Crystal record: TaIr2Ag (Fm-3m)

This crystal was modelled from TiRu2Ag (Fm-3m; itself made from TiRu2Al by substitution) by replacing Ti by Ta, then replacing Ru by Ir.

How was it computed?
Structure relaxed by PBE in the program GPAW. Relaxed separately: the machine-learned potential PET-OMat-S.

Computing times, on virtual CPUs of a shared server
Method | k-points | One run
PBE (GPAW) | 9×9×9 | 2 min on 2 CPUs
SCAN (VASP) | 9×9×9 | not given
PET-OMat-S | n/a | under 1 s on 1 CPU
One run is the wall time to compute the 4-atom cell from scratch, at fixed geometry with those k-points, plus any analysis of its bands, orbitals and charges, which differs between methods.

A machine-learned potential finds that this structure, once disturbed, distorts and gains at least 63 meV per atom. The density of states is a broadened average over interpolated bands, and can be 20% or more from the value at the Fermi level itself. The orbitals' densities at the program's own Fermi level add up to more than the PBE density of states. Two such values in three are over 10% too low, and some by half. The Fermi velocity is from interpolated bands, which at times puts it 10 to 20% too low.

Where are the atoms?
The crystal is cubic (Fm-3m). Its primitive cell in fractional coordinates:
a, b, c = 4.487, 4.487, 4.487 Å; α, β, γ = 60°, 60°, 60°
Ta 0.5 0.5 0.5
Ir 0.75 0.75 0.75
Ir 0.25 0.25 0.25
Ag 0 0 0

What is known of its stability?
At 0 K, PBE in the program VASP finds no imaginary vibration at the zone centre, though PET-OMat-S finds it unstable against strain.

What does the calculation predict?
Formation energy (eV/atom): PBE gives −0.145, PET-OMat-S gives −0.169
Volume per atom (Å³): PBE gives 15.97, PET-OMat-S gives 16.01
Density of states at E_F (states/eV per atom): PBE gives 0.23
Highest phonon at Γ (cm⁻¹): PET-OMat-S gives 187
Mean Fermi velocity (10⁵ m/s): PBE gives 4.3

It has no band gap in PBE, and the states at the Fermi level are mainly Ir d.